Relaxed structures: InAu2Sb

In InAu2Sb, every Au atom was replaced by Cu or Ag. Each began in the structure of InAu2Sb, and the atoms and the lattice relaxed within its symmetry.

InAu2Sb (P21/m), relaxed in r2SCAN (VASP):
{"group": "P2_1/m", "cell": {"a": 6.151, "b": 3.833, "c": 7.779, "beta": 106.34}, "sites": [["Au", "2e", 0.1824, 0.75, 0.4923], ["Au", "2e", 0.3115, 0.25, 0.013], ["In", "2e", 0.0127, 0.75, 0.7988], ["Sb", "2e", 0.4949, 0.25, 0.7048]]}

InAu2Sb (P21/m), relaxed in PBEsol (Quantum ESPRESSO):
{"group": "P2_1/m", "cell": {"a": 6.112, "b": 3.682, "c": 7.834, "beta": 105.3}, "sites": [["Au", "2e", 0.176, 0.75, 0.4903], ["Au", "2e", 0.3172, 0.25, 0.0118], ["In", "2e", 0.0112, 0.75, 0.8024], ["Sb", "2e", 0.4945, 0.25, 0.701]]}

InCu2Sb (P21/m), relaxed in PBEsol (Quantum ESPRESSO):
{"group": "P2_1/m", "cell": {"a": 5.095, "b": 4.038, "c": 7.273, "beta": 108.77}, "sites": [["Cu", "2e", 0.1238, 0.75, 0.4692], ["Cu", "2e", 0.3953, 0.25, 0.0451], ["In", "2e", 0.0319, 0.75, 0.8281], ["Sb", "2e", 0.455, 0.25, 0.6869]]}

InAg2Sb (P21/m), relaxed in PBEsol (Quantum ESPRESSO):
{"group": "P2_1/m", "cell": {"a": 6.202, "b": 3.297, "c": 8.514, "beta": 103.0}, "sites": [["Ag", "2e", 0.1857, 0.75, 0.4964], ["Ag", "2e", 0.3084, 0.25, 0.9982], ["In", "2e", 0.0031, 0.25, 0.2153], ["Sb", "2e", 0.4912, 0.75, 0.2827]]}
